Relaxed structures: BaTiO3

Hydrostatic pressure was applied to BaTiO3. The atoms and the lattice relaxed at each pressure.

BaTiO3 (P4mm), at 2.5 GPa, relaxed in PBE (VASP):
{"group": "P4mm", "cell": {"a": 3.989, "c": 4.135}, "sites": [["Ba", "1b", 0.5, 0.5, 0.585], ["O", "1a", 0, 0, 0.5463], ["O", "2c", 0, 0.5, 0.0626], ["Ti", "1a", 0, 0, 0.1034]]}

BaTiO3 (P4mm), at 5 GPa, relaxed in PBE (VASP):
{"group": "P4mm", "cell": {"a": 3.978, "c": 4.073}, "sites": [["Ba", "1b", 0.5, 0.5, 0.5817], ["O", "1a", 0, 0, 0.552], ["O", "2c", 0, 0.5, 0.0639], ["Ti", "1a", 0, 0, 0.0986]]}

BaTiO3 (P4mm), at 7.5 GPa, relaxed in PBE (VASP):
{"group": "P4mm", "cell": {"a": 3.966, "c": 4.027}, "sites": [["Ba", "1b", 0.5, 0.5, 0.5793], ["O", "1a", 0, 0, 0.5565], ["O", "2c", 0, 0.5, 0.065], ["Ti", "1a", 0, 0, 0.0942]]}
